Sc2Hf3N4 (P-3m1)

The starting structure is a calculated one from the Alexandria database (agm005689812).

Method
Structure relaxed by r2SCAN in our DFT code. Also run on that structure: the hybrid HSEsol (our DFT code). Relaxed separately: the hybrid HSE06 (our DFT code) and the machine-learned potential PET-OMat-S.

Computing times, on virtual CPUs of a shared AMD EPYC server
Method | k-points | One run
r2SCAN (our DFT code) | 11×11×2 | 35 s on 1 CPU
r2SCAN (VASP) | 11×11×2 | not given
r2SCAN+SOC (our DFT code) | 11×11×2 | 1.7 min on 1 CPU
HSEsol (our DFT code) | 10×10×2 | 51 s on 4 CPUs
HSE06 (our DFT code) | 10×10×2 | 42 s on 4 CPUs
PET-OMat-S | n/a | under 1 s on 1 CPU
One run is the wall time to compute the 9-atom cell from scratch, at fixed geometry with those k-points, plus any analysis of its bands, orbitals and charges, which differs between methods.

HSE06 tends to make a metal's bands too wide and its moments too large, so a GGA is often nearer to measurement. HSEsol tends to make a metal's bands too wide and its moments too large, so a GGA is often nearer to measurement. HSEsol is HSE06's screened hybrid on PBEsol in place of PBE. The density of states is a broadened average over interpolated bands, and can be 20% or more from the value at the Fermi level itself.

Structure
The crystal is trigonal (P-3m1). Its primitive cell in extended XYZ format, in Å:
9
Lattice="3.2001 0 0 -1.6001 2.7714 0 0 0 12.9563" pbc="T T T"
N 0 0 3.897
N 0 0 9.059
N 0 1.848 11.708
N 1.6 0.924 1.248
Sc 0 1.848 2.639
Sc 1.6 0.924 10.317
Hf 0 0 0
Hf 0 1.848 7.764
Hf 1.6 0.924 5.192

Properties
Method | Formation energy (eV/atom) | Volume per atom (Å³) | Bulk modulus (GPa) | Density of states at E_F (states/eV per atom)
r2SCAN | −1.895 | 12.77 | n/a | 0.28
HSE06 | −1.789 | 12.74 | n/a | 0.22
PET-OMat-S | −1.745 | 12.89 | 192 | n/a
HSEsol | n/a | n/a | n/a | 0.22

It has no band gap in r2SCAN. It has none in HSEsol or HSE06 either.

Stability
At 0 K, PET-OMat-S finds no imaginary vibration at the zone centre.